Relaxed structures: Zr4TiGa

In Zr4TiGa, a fraction x of the Ti atoms was replaced by Hf. Every composition used one cell of 12 atoms with 2 of these sites, and the atoms and the lattice relaxed.

Zr4TiGa (P4/mmm), relaxed in PBEsol:
{"group": "P4/mmm", "cell": {"a": 3.068, "c": 12.78}, "sites": [["Ga", "1d", 0.5, 0.5, 0.5], ["Ti", "1a", 0, 0, 0], ["Zr", "2g", 0, 0, 0.3483], ["Zr", "2h", 0.5, 0.5, 0.1611]]}

Zr4TiGa (P4/mmm), relaxed in HSE06:
{"group": "P4/mmm", "cell": {"a": 3.14, "c": 12.72}, "sites": [["Ga", "1d", 0.5, 0.5, 0.5], ["Ti", "1a", 0, 0, 0], ["Zr", "2g", 0, 0, 0.3472], ["Zr", "2h", 0.5, 0.5, 0.1629]]}

Zr4TiGa (P4/mmm), relaxed in HISS:
{"group": "P4/mmm", "cell": {"a": 3.169, "c": 12.565}, "sites": [["Ga", "1d", 0.5, 0.5, 0.5], ["Ti", "1a", 0, 0, 0], ["Zr", "2g", 0, 0, 0.3479], ["Zr", "2h", 0.5, 0.5, 0.1652]]}

Zr8HfTiGa2 (I4/mmm), relaxed in PBEsol:
{"group": "I4/mmm", "cell": {"a": 4.351, "c": 25.941}, "sites": [["Ga", "4d", 0, 0.5, 0.25], ["Hf", "2a", 0, 0, 0], ["Ti", "2b", 0, 0, 0.5], ["Zr", "4e", 0, 0, 0.1757], ["Zr", "4e", 0, 0, 0.3248], ["Zr", "8g", 0, 0.5, 0.0833]]}

Zr8HfTiGa2 (I4/mmm), relaxed in HSE06:
{"group": "I4/mmm", "cell": {"a": 4.476, "c": 25.621}, "sites": [["Ga", "4d", 0, 0.5, 0.25], ["Hf", "2a", 0, 0, 0], ["Ti", "2b", 0, 0, 0.5], ["Zr", "4e", 0, 0, 0.175], ["Zr", "4e", 0, 0, 0.3249], ["Zr", "8g", 0, 0.5, 0.0845]]}

Zr8HfTiGa2 (I4/mmm), relaxed in HISS:
{"group": "I4/mmm", "cell": {"a": 4.519, "c": 25.327}, "sites": [["Ga", "4d", 0, 0.5, 0.25], ["Hf", "2a", 0, 0, 0], ["Ti", "2b", 0, 0, 0.5], ["Zr", "4e", 0, 0, 0.1754], ["Zr", "4e", 0, 0, 0.3242], ["Zr", "8g", 0, 0.5, 0.0861]]}

Zr4HfGa (P4/mmm), relaxed in PBEsol:
{"group": "P4/mmm", "cell": {"a": 3.097, "c": 13.062}, "sites": [["Ga", "1d", 0.5, 0.5, 0.5], ["Hf", "1a", 0, 0, 0], ["Zr", "2g", 0, 0, 0.353], ["Zr", "2h", 0.5, 0.5, 0.1709]]}

Zr4HfGa (P4/mmm), relaxed in HISS:
{"group": "P4/mmm", "cell": {"a": 3.266, "c": 12.429}, "sites": [["Ga", "1d", 0.5, 0.5, 0.5], ["Hf", "1a", 0, 0, 0], ["Zr", "2g", 0, 0, 0.3555], ["Zr", "2h", 0.5, 0.5, 0.1803]]}
